Lu3ScCS3 (Amm2)

Lu3ScCS3 was built from Sc4CS3 (Cmmm) by replacing 75% of the Sc by Lu in an ordered pattern.

The geometry is from r2SCAN (VASP, 520 eV cutoff) under symmetry constraints. Values from PBEsol (VASP) and the machine-learned potential PET-OMAD-S follow a separate relaxation.

Computing times, on virtual CPUs of a shared Intel Xeon server
Method | k-points | One run
r2SCAN (VASP) | 7×7×11 | not given
r2SCAN (GPAW) | 7×7×11 | 9.1 min on 8 CPUs
PBEsol (VASP) | 7×7×11 | not given
TM (VASP) | 7×7×11 | not given
PET-OMAD-S | n/a | under 1 s on 1 CPU
One run is the wall time to compute the 8-atom cell from scratch, at fixed geometry with those k-points, plus any analysis of its bands, orbitals and charges, which differs between methods.

The formation energy's elemental references include diamond-cubic C and the S8 molecule. The density of states is a broadened average over interpolated bands, and can be 20% or more from the value at the Fermi level itself.

Method | Formation energy (eV/atom) | Volume per atom (Å³) | Bulk modulus (GPa) | Density of states within 0.4 eV of E_F (states/eV per atom)
r2SCAN | −1.870 | 18.08 | n/a | 0.27
PBEsol | −1.700 | 17.46 | n/a | 0.27
PET-OMAD-S | −1.600 | 17.45 | 101 | n/a

It has no band gap in r2SCAN, and the states at the Fermi level are mainly Lu d and Sc d.

At 0 K, PET-OMAD-S finds no imaginary vibration in a supercell of 64 atoms. Its r2SCAN energy of mixing from Sc4CS3 and Lu4CS3 in the Cmmm structure is +11 meV/atom.

The crystal is orthorhombic (Amm2). Its primitive cell in extended XYZ format, in Å:
8
Lattice="3.765 -5.2388 0 3.765 5.2388 0 0 0 3.6672" pbc="T T T"
C 3.753 0 1.834
S 0.031 0 1.834
S 1.862 2.581 0
S 1.862 -2.581 0
Sc 2.19 0 0
Lu 5.412 0 0
Lu 3.74 -2.411 1.834
Lu 3.74 2.411 1.834